Computed properties of Ti4Si3Pd (P4/mmm)

Ti4Si3Pd was built from Ti4Si3Ge (Cmmm; itself made from TiSi by substitution) by replacing Ge by Pd.

r2SCAN: meta-GGA DFT (our DFT code), gave the structure
HSE06: hybrid DFT (our DFT code), relaxed for itself
PBEsol: plane-wave DFT (our DFT code), relaxed for itself
PET-MAD-S 1.6: machine-learned potential, relaxed for itself

Computing times, on virtual CPUs of a shared AMD EPYC server
Method | k-points | One run
r2SCAN (our DFT code) | 7×7×10 | 61 s on 1 CPU
r2SCAN (VASP) | 7×7×10 | not given
PBEsol (our DFT code) | 7×7×10 | 33 s on 1 CPU
r2SCAN+SOC (our DFT code) | 7×7×10 | 67 s on 2 CPUs
HSE06 (our DFT code) | 6×6×8 | 1.7 min on 4 CPUs
PET-MAD-S 1.6 | n/a | under 1 s on 1 CPU
One run is the wall time to compute the 8-atom cell from scratch, at fixed geometry with those k-points, plus any analysis of its bands, orbitals and charges, which differs between methods.

HSE06 tends to make a metal's bands too wide and its moments too large, so a GGA is often nearer to measurement. The density of states is a broadened average over interpolated bands, and can be 20% or more from the value at the Fermi level itself.

The crystal is tetragonal (P4/mmm). Its primitive cell in extended XYZ format, in Å:
8
Lattice="3.824 -3.8243 0 3.824 3.8243 0 0 0 3.9725" pbc="T T T"
Si 1.912 -1.912 1.986
Si 0 0 1.986
Si 1.912 1.912 1.986
Ti 3.824 -1.931 0
Ti 5.756 0 0
Ti 1.892 0 0
Ti 3.824 1.931 0
Pd 3.824 0 1.986

At 0 K, PBEsol finds an imaginary vibration in a supercell of 128 atoms, which may only come from too few k-points.

Property | r2SCAN | HSE06 | PBEsol | PET-MAD-S 1.6
Formation energy (eV/atom) | −0.599 | −0.643 | −0.663 | −0.613
Volume per atom (Å³) | 14.52 | 14.48 | 14.24 | 14.49
Bulk modulus (GPa) | n/a | n/a | 161 | 149
Density of states at E_F (states/eV per atom) | 0.65 | 0.44 | 0.74 | n/a
Shear modulus (GPa) | n/a | n/a | 70 | 73
Debye temperature from elasticity (K) | n/a | n/a | 489 | 498
Highest phonon at Γ (cm⁻¹) | n/a | n/a | 350 | 356

It has no band gap in r2SCAN, and the states at the Fermi level are mainly Ti d. It has none in HSE06 either.